Relaxed structures: Au5Cu2

Films of Au5Cu2 with (001) faces were cut to different thicknesses. Each has the bulk's composition, and bare surfaces. Indices refer to the conventional cell of the ordered crystal (C2/c). On the hexagonal axes of the simpler crystal in which Cu and Au aren't told apart, (001) is of the type {11-23}. The in-plane lattice was held at the bulk's, and all atoms relaxed.

The (001) surface of Au5Cu2 (C2/c), 3.6 Å film, relaxed in r2SCAN:
7
Lattice="4.771 0 0 -2.3855 6.4125 0 0 0 16.038" pbc="T T F"
Au 1.539 1.951 6.597
Cu -1.526 5.894 7.129
Au -0.835 3.05 7.576
Au 3.343 0.377 8.019
Au 1.55 4.117 8.462
Cu 0.86 1.273 8.909
Au -0.846 5.216 9.441

The (001) surface of Au5Cu2 (C2/c), 3.6 Å film, relaxed in PBEsol:
7
Lattice="4.7297 0 0 -2.3648 6.3336 0 0 0 16.038" pbc="T T F"
Au 1.518 1.933 6.598
Cu -1.495 5.799 7.128
Au -0.843 3.026 7.558
Au 3.324 0.373 8.019
Au 1.522 4.053 8.48
Cu 0.87 1.28 8.91
Au -0.846 5.146 9.44

The (001) surface of Au5Cu2 (C2/c), 7.3 Å film, relaxed in r2SCAN:
14
Lattice="4.771 0 0 -2.3855 6.4125 0 0 0 19.6708" pbc="T T F"
Au 4.249 0.943 6.738
Au 1.902 2.359 7.111
Cu -0.476 6.197 7.36
Au -0.469 3.598 7.721
Au 1.898 5.012 8.22
Cu 0.543 1.218 9.031
Au 2.909 1.98 9.816
Au -0.523 5.438 9.855
Cu 1.843 6.2 10.64
Au 0.487 2.407 11.451
Au 2.854 3.821 11.95
Cu 2.862 1.221 12.311
Au 0.483 5.059 12.56
Au 0.522 0.063 12.933

The (001) surface of Au5Cu2 (C2/c), 7.3 Å film, relaxed in PBEsol:
14
Lattice="4.7297 0 0 -2.3648 6.3336 0 0 0 19.6708" pbc="T T F"
Au 4.214 0.907 6.749
Au 1.888 2.323 7.108
Cu -0.465 6.102 7.385
Au -0.461 3.527 7.762
Au 1.888 4.93 8.262
Cu 0.536 1.194 9.024
Au 2.871 1.969 9.793
Au -0.507 5.358 9.878
Cu 1.829 6.133 10.647
Au 0.477 2.397 11.409
Au 2.826 3.8 11.909
Cu 2.83 1.225 12.286
Au 0.477 5.004 12.563
Au 0.516 0.087 12.922

The (001) surface of Au5Cu2 (C2/c), 10.9 Å film, relaxed in r2SCAN:
21
Lattice="4.771 0 0 -2.3855 6.4125 0 0 0 23.3037" pbc="T T F"
Au 1.219 2.209 6.808
Au -1.167 3.575 7.201
Cu -1.168 6.11 7.352
Au 3.603 0.894 7.614
Au 1.219 4.669 8.158
Cu 1.21 1.36 9.206
Au -1.167 5.041 9.714
Au 3.597 2.195 10.208
Cu 1.222 6.099 10.48
Au 1.212 3.504 10.86
Au 1.223 0.629 11.652
Au -1.173 4.166 12.444
Cu 3.607 1.571 12.824
Au 1.212 5.475 13.096
Au 1.219 2.629 13.589
Cu -1.175 6.31 14.098
Au 3.604 3.001 15.146
Au 3.603 0.363 15.69
Cu 1.218 1.56 15.951
Au 1.219 4.095 16.103
Au -1.167 5.46 16.496

The (001) surface of Au5Cu2 (C2/c), 10.9 Å film, relaxed in PBEsol:
21
Lattice="4.7297 0 0 -2.3648 6.3336 0 0 0 23.3037" pbc="T T F"
Au 1.217 2.137 6.804
Au -1.144 3.464 7.268
Cu -1.16 5.987 7.358
Au 3.569 0.815 7.692
Au 1.223 4.525 8.225
Cu 1.161 1.347 9.204
Au -1.139 4.984 9.718
Au 3.533 2.188 10.197
Cu 1.245 6.03 10.499
Au 1.171 3.451 10.899
Au 1.252 0.621 11.652
Au -1.193 4.125 12.405
Cu 3.609 1.546 12.805
Au 1.168 5.388 13.106
Au 1.226 2.592 13.586
Cu -1.204 6.228 14.1
Au 3.588 3.05 15.079
Au 3.569 0.427 15.612
Cu 1.205 1.588 15.946
Au 1.221 4.111 16.036
Au -1.148 5.439 16.5
